Computed properties of La2Ir2Al3 (C2/m)

The starting structure is a calculated one from the Alexandria database (agm002327416).

r2SCAN: meta-GGA DFT (our DFT code), gave the structure
HSE06: hybrid DFT (our DFT code), relaxed for itself
PBEsol: plane-wave DFT (our DFT code), relaxed for itself
HISS+SOC: hybrid DFT (our DFT code), relaxed for itself

Computing times, on virtual CPUs of a shared AMD EPYC server
Method | k-points | One run
r2SCAN (our DFT code) | 11×11×6 | 2.2 min on 1 CPU
PBEsol (our DFT code) | 11×11×6 | 80 s on 1 CPU
r2SCAN+SOC (our DFT code) | 11×11×6 | 83 s on 4 CPUs
HSE06 (our DFT code) | 9×9×5 | 40 s on 6 CPUs
HISS+SOC (our DFT code) | 9×9×5 | 2.8 min on 16 CPUs
One run is the wall time to compute the 7-atom cell from scratch, at fixed geometry with those k-points, plus any analysis of its bands, orbitals and charges, which differs between methods.

HSE06 tends to make a metal's bands too wide and its moments too large, so a GGA is often nearer to measurement. HISS+SOC tends to make a metal's bands too wide and its moments too large, so a GGA is often nearer to measurement. HISS is a doubly range-separated hybrid on PBE, with exact exchange only at middle range. The density of states is a broadened average over interpolated bands, and can be 20% or more from the value at the Fermi level itself.

Formation energy (eV/atom): r2SCAN gives −0.865, HSE06 gives −0.914, PBEsol gives −0.765
Volume per atom (Å³): r2SCAN gives 20.96, HSE06 gives 20.80, PBEsol gives 20.34, HISS+SOC gives 20.76
Bulk modulus (GPa): r2SCAN gives 104, HSE06 gives 105, PBEsol gives 106
Density of states within 0.4 eV of E_F (states/eV per atom): r2SCAN gives 0.57, HSE06 gives 0.46, PBEsol gives 0.59, HISS+SOC gives 0.42
Shear modulus (GPa): r2SCAN gives 42, HSE06 gives 43, PBEsol gives 46
Debye temperature from elasticity (K): r2SCAN gives 271, HSE06 gives 273, PBEsol gives 280

It has no band gap in r2SCAN. It has none in HSE06 or HISS+SOC either. PBEsol in the program GPAW has no result, as it didn't converge within the allowed steps.

At 0 K, PBEsol finds no imaginary vibration at the zone centre.

The crystal is monoclinic (C2/m). Its primitive cell in extended XYZ format, in Å:
7
Lattice="5.4491 -2.0762 -0.0267 5.4491 2.0762 -0.0267 -3.4912 0 6.5002" pbc="T T T"
Al 0 0 0
Al 0.156 0 2.805
Al 7.25 0 3.642
La 3.102 0 1.515
La 4.305 0 4.932
Ir 1.261 0 5.132
Ir 6.146 0 1.315